Computed properties of Ti3IrN (Pm-3m)

Ti3IrN was modelled from Cr3IrN (Pm-3m) by replacing Cr by Ti.

The geometry is from PBEsol (VASP, 520 eV cutoff) under symmetry constraints. Single-point runs followed with the hybrid HSE06 (VASP) and r2SCAN+SOC (VASP). Values from the machine-learned potential PET-OMat-S follow a separate relaxation.

Computing times, on virtual CPUs of a shared Intel Xeon server
Method | k-points | One run
PBEsol (VASP) | 10×10×10 | not given
r2SCAN+SOC (VASP) | 10×10×10 | not given
r2SCAN (VASP) | 10×10×10 | not given
r2SCAN-L (VASP) | 10×10×10 | not given
HSE12s (VASP) | 5×5×5 | not given
HSE06 (VASP) | 8×8×8 | not given
RPA@r2SCAN (VASP) | n/a | not given
PET-OMat-S | n/a | under 1 s on 1 CPU
PBEsol+DMFT (w2dynamics) | 16×16×16 | 7.7 min on 8 CPUs
One run is the wall time to compute the 5-atom cell from scratch, at fixed geometry with those k-points, plus any analysis of its bands, orbitals and charges, which differs between methods. HSE06 (VASP) takes its exact exchange from every second k-point along each axis. The RPA's time for a cell covers about twenty starts of its program, on the primitive cell and several k-meshes, which count as one run. DMFT's k-points and times are for primitive cells, which can have fewer atoms, and one run covers its bands and all the iterations of its loop.

A machine-learned potential finds that this structure, once disturbed, distorts and gains at least 81 meV per atom. HSE06 tends to make a metal's bands too wide and its moments too large, so a GGA is often nearer to measurement. The density of states is a broadened average over interpolated bands, and can be 20% or more from the value at the Fermi level itself.

The crystal is cubic (Pm-3m). Its primitive cell in POSCAR format:
Ti3IrN
1.0
4.0407 0 0
0 4.0407 0
0 0 4.0407
N Ti Ir
1 3 1
Direct
0.5 0.5 0.5
0 0.5 0.5
0.5 0 0.5
0.5 0.5 0
0 0 0

At 0 K, PBEsol finds no imaginary vibration at the zone centre, though PET-OMat-S finds it unstable, with imaginary vibration in a supercell of 40 atoms (down to 158i cm⁻¹). The RPA's numerical error is about 5 meV per atom in a crystal with a clear gap and 15 in one without, or at times three times that, so it doesn't resolve smaller differences. In RPA@r2SCAN (VASP), at the PBEsol geometry and so with some strain energy, this crystal's formation energy from the elements is −1.088 eV/atom.

Property | Method and value
Formation energy (eV/atom) | PBEsol gives −1.180, PET-OMat-S gives −1.122
Volume per atom (Å³) | PBEsol gives 13.19, PET-OMat-S gives 13.64
Bulk modulus (GPa) | PBEsol gives 228, PET-OMat-S gives 200
Density of states at E_F (states/eV per atom) | PBEsol gives 0.79, HSE06 gives 0.38, r2SCAN+SOC gives 0.61
Shear modulus (GPa) | PBEsol gives 95, PET-OMat-S gives 58
Debye temperature from elasticity (K) | PBEsol gives 464, PET-OMat-S gives 365
Highest phonon at Γ (cm⁻¹) | PBEsol gives 694, PET-OMat-S gives 643

It has no band gap in PBEsol, and the states at the Fermi level are mainly Ti d. It has none in HSE06 either. Dynamical mean-field theory (PBEsol+DMFT in w2dynamics; U = 4.6 eV and J = 0.57 eV on Ti d; a static U of 6 eV on N p) describes the paramagnet at 600 K. Such results depend on U and J, and some true Mott insulators stay metals. The paramagnet is a Fermi liquid. It has a mass enhancement of 1.1 and no large unscreened d moment.